Crystal record: Zn3Au4Sn (Im-3m)

Zn3Au4Sn was modelled from Mg3Au4Sn (Im-3m) by replacing Mg by Zn.

Method
The geometry is from r2SCAN (our DFT code, 500 eV cutoff) under symmetry constraints. Values from PBEsol (our DFT code) and the machine-learned potential PET-OMat-S follow a separate relaxation.

Computing times, on virtual CPUs of a shared AMD EPYC server
Method | k-points | One run
r2SCAN (our DFT code) | 8×8×8 | 46 s on 1 CPU
r2SCAN (GPAW) | 8×8×8 | not given
PBEsol (our DFT code) | 8×8×8 | 25 s on 1 CPU
OFR2 (VASP) | 8×8×8 | not given
HSE06 (our DFT code) | 7×7×7 | 55 s on 8 CPUs
PET-OMat-S | n/a | under 1 s on 1 CPU
One run is the wall time to compute the 8-atom cell from scratch, at fixed geometry with those k-points, plus any analysis of its bands, orbitals and charges, which differs between methods.

A machine-learned potential finds that this structure, once disturbed, distorts and gains at least 67 meV per atom. The density of states is a broadened average over interpolated bands, and can be 20% or more from the value at the Fermi level itself.

Properties
Property | r2SCAN | PBEsol | PET-OMat-S
Formation energy (eV/atom) | −0.054 | −0.092 | −0.093
Volume per atom (Å³) | 17.05 | 16.70 | 17.81
Density of states at E_F (states/eV per atom) | 0.27 | 0.29 | n/a
Highest phonon at Γ (cm⁻¹) | n/a | 175 | 159

It has no band gap in r2SCAN. It has none in HSE06 either.

Stability
At 0 K, PBEsol finds it unstable against strain.

Structure
The crystal is cubic (Im-3m). Its primitive cell in POSCAR format:
Zn3Au4Sn
1.0
-3.2426 3.2426 3.2426
3.2426 -3.2426 3.2426
3.2426 3.2426 -3.2426
Zn Sn Au
3 1 4
Direct
0 0.5 0.5
0.5 0 0.5
0.5 0.5 0
0 0 0
0.5 0.5 0.5
0.5 0 0
0 0 0.5
0 0.5 0